Computed properties of SbTaO4 (Cmmm)

The starting structure is that of NbO2 (P4_2/mnm), with Nb replaced by equal parts of Sb and Ta in one ordered arrangement.

PBEsol: plane-wave DFT (VASP), gave the structure
HSE06@PBE: hybrid DFT (GPAW), at the PBEsol geometry
SevenNet-l3i5: machine-learned potential, relaxed for itself
r2SCAN: meta-GGA DFT (GPAW), at the PBEsol geometry

Computing times, on virtual CPUs of a shared server
Method | k-points | One run
PBEsol (VASP) | 5×5×8 | not given
r2SCAN (GPAW) | 5×5×8 | 3.5 min on 2 CPUs
HSE06@PBE (GPAW) | 3×3×5 | 2 min on 2 CPUs
SevenNet-l3i5 | n/a | under 1 s on 1 CPU
One run is the wall time to compute the 6-atom cell from scratch, at fixed geometry with those k-points, plus any analysis of its bands, orbitals and charges, which differs between methods.

A machine-learned potential finds that this structure, once disturbed, distorts and gains at least 75 meV per atom. The HSE06@PBE k-mesh misses a band edge, which was reached by a step of 0.49 eV along the PBEsol bands.

{"space_group": "Cmmm (No. 65)", "abc_angstrom": [7.049, 7.186, 3.178], "angles": [90, 90, 90], "sites": [["O", "4g", 0.2774, 0, 0], ["O", "4j", 0, 0.1782, 0.5], ["Sb", "2c", 0, 0.5, 0.5], ["Ta", "2a", 0, 0, 0]]}

Ta has 6 O at 1.96 to 2.04 Å; Sb has 6 O at 2.23 to 2.31 Å.

At 0 K, PBEsol finds it unstable, with imaginary vibration at the zone centre (down to 179i cm⁻¹).

Band gap (eV): PBEsol gives 0.76, HSE06@PBE gives 1.82, r2SCAN gives 0.95
Formation energy (eV/atom): PBEsol gives −2.125, SevenNet-l3i5 gives −2.048
Volume per atom (Å³): PBEsol gives 13.41, SevenNet-l3i5 gives 13.91
Bulk modulus (GPa): PBEsol gives 162, SevenNet-l3i5 gives 149
Harmonic-mean electron mass (m_e): PBEsol gives 0.386
Shear modulus (GPa): PBEsol gives 63, SevenNet-l3i5 gives 56

In PBEsol the valence edge is mainly O p and Sb s; the conduction edge is mainly Ta d. Local-orbital PBE in the program CP2K disagrees on the harmonic-mean electron mass, giving 0.487 m_e.